Relaxed structures: Sc2Si2O7

One point defect at a time was put into Sc2Si2O7: Sc-on-Si antisite; Sc vacancy. The perfect cell has 33 atoms. Its lattice was held, and the atoms relaxed.

A neutral Sc-on-Si antisite in Sc2Si2O7 (C2/m), 33-atom cell, spin-polarized, relaxed in PBEsol:
33
Lattice="-5.4841 0 -4.5402 -4.2346 4.2442 4.6131 4.2346 4.2442 -4.6131" pbc="T T T"
Si -0.162 4.244 -7.293
O -1.686 4.244 -6.746
Si -3.285 4.244 -6.437
O 0.745 4.244 -5.911
O -3.58 2.903 -5.553
O -3.58 5.585 -5.553
Sc -2.233 1.669 -4.639
Sc -2.233 6.819 -4.639
Sc -5.477 2.656 -4.531
Sc -5.477 5.833 -4.531
O -4.152 1.343 -3.583
O -0.921 2.911 -3.615
O -0.921 5.578 -3.615
O -4.152 7.146 -3.583
O 1.477 4.244 -3.363
O -5.091 4.244 -3.246
Si -1.181 4.244 -2.697
O -2.734 4.244 -2.267
Si -4.28 4.244 -1.835
O -0.346 4.244 -1.295
O -6.905 4.244 -1.225
O -4.56 2.895 -0.952
O -4.56 5.593 -0.952
O -1.444 1.712 -0.912
O -1.444 6.776 -0.912
Sc -3.227 1.694 0.089
Sc -3.227 6.794 0.089
O -6.109 4.244 1.04
O -1.876 2.867 1.101
O -1.876 5.622 1.101
Si -2.175 4.244 1.89
O -3.737 4.244 2.254
Sc -5.562 4.244 2.866

A neutral Sc vacancy in Sc2Si2O7 (C2/m), 33-atom cell, spin-polarized, relaxed in PBEsol:
{"group": "C2", "cell": {"a": 12.524, "b": 8.488, "c": 7.12, "beta": 92.93}, "sites": [["O", "2a", 0, 0.1322, 0], ["O", "4c", 0.0068, 0.5105, 0.2811], ["O", "4c", 0.0282, 0.8199, 0.2056], ["O", "4c", 0.0603, 0.1706, 0.6717], ["O", "4c", 0.1149, 0.6554, 0.9952], ["O", "4c", 0.1431, 0.7296, 0.6421], ["O", "4c", 0.1559, 0.3165, 0.3945], ["O", "4c", 0.1688, 0.3118, 0.9638], ["O", "4c", 0.1816, 0.9988, 0.9256], ["O", "4c", 0.2084, 0.0127, 0.3535], ["O", "4c", 0.228, 0.6653, 0.3291], ["Sc", "2b", 0, 0.3408, 0.5], ["Sc", "4c", 0.1651, 0.4718, 0.179], ["Sc", "4c", 0.1832, 0.8596, 0.1588], ["Si", "4c", 0.0543, 0.6721, 0.7838], ["Si", "4c", 0.1077, 0.1535, 0.885], ["Si", "4c", 0.2432, 0.1774, 0.4453]]}
